Monoclinic Ca3Au9Sn2 from first principles

The starting structure is a calculated one from the Alexandria database (agm003358918).

The geometry is from r2SCAN (our DFT code, 500 eV cutoff) under symmetry constraints. Values from PBEsol (our DFT code) and the machine-learned potential PET-MAD-S 1.6 follow a separate relaxation.

Computing times, on virtual CPUs of a shared Intel Xeon server
Method | k-points | One run
r2SCAN (our DFT code) | 8×4×4 | 2.9 min on 2 CPUs
r2SCAN (VASP) | 8×4×4 | not given
PBEsol (our DFT code) | 8×4×4 | 2 min on 2 CPUs
OFR2 (VASP) | 8×4×4 | not given
r2SCAN+SOC (our DFT code) | 8×4×4 | 2.9 min on 6 CPUs
r2SCAN-L (VASP) | 8×4×4 | not given
HSE06 (our DFT code) | 8×4×4 | 4 min on 12 CPUs
PET-MAD-S 1.6 | n/a | under 1 s on 1 CPU
One run is the wall time to compute the 14-atom cell from scratch, at fixed geometry with those k-points, plus any analysis of its bands, orbitals and charges, which differs between methods.

To within 0.02 Å, the relaxed crystal has the higher symmetry Immm. In a test of crystals so near a higher symmetry, about one in twenty had stopped over 1 meV per atom short of its minimum. The density of states is a broadened average over interpolated bands, and can be 20% or more from the value at the Fermi level itself.

Property | Method and value
Formation energy (eV/atom) | r2SCAN gives −0.526, PBEsol gives −0.498, PET-MAD-S 1.6 gives −0.512
Volume per atom (Å³) | r2SCAN gives 21.76, PBEsol gives 21.22, PET-MAD-S 1.6 gives 21.87
Bulk modulus (GPa) | PBEsol gives 86, PET-MAD-S 1.6 gives 83
Density of states within 0.4 eV of E_F (states/eV per atom) | r2SCAN gives 0.35, PBEsol gives 0.38
Highest phonon at Γ (cm⁻¹) | PBEsol gives 176, PET-MAD-S 1.6 gives 176

It has no band gap in r2SCAN. It has none in HSE06 either.

At 0 K, PBEsol finds no imaginary vibration at the zone centre.

The crystal is monoclinic (C2/m). Its primitive cell in extended XYZ format, in Å:
14
Lattice="-4.2903 0 0.0008 -2.1439 5.2792 -6.7258 -2.1439 -5.2792 -6.7258" pbc="T T T"
Ca 0 0 0
Ca -4.288 0 -9.542
Ca -4.29 0 -3.908
Sn -4.289 2.008 -6.725
Sn -4.289 -2.008 -6.725
Au -2.144 0 -6.726
Au -2.143 -2.14 -4.757
Au -6.435 2.14 -8.694
Au -2.143 2.14 -4.757
Au -6.435 -2.14 -8.694
Au -2.146 -1.338 -2.035
Au -6.432 1.338 -11.416
Au -2.146 1.338 -2.035
Au -6.432 -1.338 -11.416